Crystal record: SrSc2In3 (P4/mmm)

This crystal was derived from CaSc2In3 (P4/mmm) by replacing Ca by Sr.

The geometry is from r2SCAN (our DFT code, 500 eV cutoff) under symmetry constraints. Values from PBEsol (our DFT code) follow a separate relaxation.

Computing times, on virtual CPUs of a shared AMD EPYC server
Method | k-points | One run
r2SCAN (our DFT code) | 11×11×4 | 47 s on 1 CPU
PBEsol (our DFT code) | 11×11×4 | 38 s on 1 CPU
r2SCAN+SOC (our DFT code) | 11×11×4 | 61 s on 2 CPUs
TM (VASP) | 11×11×4 | not given
HISS (our DFT code) | 9×9×3 | 75 s on 4 CPUs
HSE06 (our DFT code) | 9×9×3 | 77 s on 4 CPUs
One run is the wall time to compute the 6-atom cell from scratch, at fixed geometry with those k-points, plus any analysis of its bands, orbitals and charges, which differs between methods.

The plasma energy is the unscreened one, from the bands' slopes on the Fermi surface, which was sampled on a fine grid of its own, and not on the k-mesh. It is not the plasmon's energy, which is shifted by transitions between bands. Among metals that have been measured, Drude fits to optical data mostly come within 10% of such values for simple and noble metals. They are up to about 40% lower for transition metals and their compounds, and lower still for strongly correlated ones. The mean over directions is a root mean square, and can be far from the value in any one direction: here the values in the basal plane and along c differ by a factor of up to 1.8. The product ρλ of resistivity and mean free path follows from the Fermi surface alone, which was sampled on a fine grid of its own, and not on the k-mesh. It assumes one mean free path λ for all electrons, and gives neither ρ nor λ by itself. The smaller it is, the less resistivity a thin film's or wire's surfaces add. As a guide to real films it is rough: among metals that have been measured, fits to resistivity against thickness match it for some, and are larger for most, at times tenfold. The mean over directions is a harmonic one, and can be far from the value in any one direction: here the values in the basal plane and along c differ by a factor of up to 2.7.

data_SrSc2In3
_symmetry_space_group_name_H-M 'P4/mmm'
_symmetry_Int_Tables_number 123
_cell_length_a 3.686
_cell_length_b 3.686
_cell_length_c 11.308
_cell_angle_alpha 90
_cell_angle_beta 90
_cell_angle_gamma 90
loop_
_atom_site_label
_atom_site_fract_x
_atom_site_fract_y
_atom_site_fract_z
Sr1 0 0 0
Sc1 0 0 0.3508
In1 0.5 0.5 0.5
In2 0.5 0.5 0.2041

At 0 K, PBEsol finds an imaginary vibration in a supercell of 192 atoms, which may only come from too few k-points.

Formation energy (eV/atom): r2SCAN gives −0.516, PBEsol gives −0.456
Volume per atom (Å³): r2SCAN gives 25.60, PBEsol gives 24.68
Drude plasma energy (mean over directions), in eV: r2SCAN gives 3.29, PBEsol gives 3.10
Resistivity times mean free path, ρλ (mean over directions), in 10⁻¹⁶ Ω m²: r2SCAN gives 20.2, PBEsol gives 22.0

It has no band gap in r2SCAN, and the states at the Fermi level are mainly Sc d and In p. It has none in HISS or HSE06 either.